MnHg2Ge2 (Fmmm)

MnHg2Ge2 was derived from MnHg2Sn2 (Fmmm; itself made from MnGa4 by substitution) by replacing Sn by Ge.

How was it computed?
The geometry is from PBEsol (GPAW, 550 eV cutoff) under symmetry constraints. Values from the machine-learned potential MACE-MPA-0 follow a separate relaxation.

Computing times, on virtual CPUs of a shared server
Method | k-points | One run
PBEsol (GPAW) | 8×8×8 | 1.9 min on 8 CPUs
MACE-MPA-0 | n/a | under 1 s on 1 CPU
One run is the wall time to compute the 5-atom cell from scratch, at fixed geometry with those k-points, plus any analysis of its bands, orbitals and charges, which differs between methods.

The density of states is a broadened average over interpolated bands, and can be 20% or more from the value at the Fermi level itself. The formation energy's elemental references include antiferromagnetic fcc Mn. Bulk MnHg2Ge2 was computed with parallel spins. At its relaxed geometry under PBEsol, one antiparallel start ends about 50 meV per magnetic atom lower, so the moment, gap and stability given are not the ground state's.

What does the calculation predict?
Property | PBEsol | MACE-MPA-0
Formation energy (eV/atom) | 0.056 | 0.106
Spin moment per atom (μB) | 0.15 | n/a
Volume per atom (Å³) | 19.27 | 20.72
Bulk modulus (GPa) | n/a | 57
Density of states at E_F (states/eV per atom) | 0.39 | n/a

It has no band gap in PBEsol, and the states at the Fermi level are mainly Mn d.

What is known of its stability?
At 0 K, MACE-MPA-0 finds no imaginary vibration in a supercell of 40 atoms. In PBEsol it is unstable against its elements.

Where are the atoms?
{"space_group": "Fmmm (No. 69)", "abc_angstrom": [5.784, 7.367, 9.044], "angles": [90, 90, 90], "sites": [["Mn", "4a", 0, 0, 0], ["Ge", "8e", 0.25, 0.25, 0], ["Hg", "8d", 0.25, 0, 0.25]]}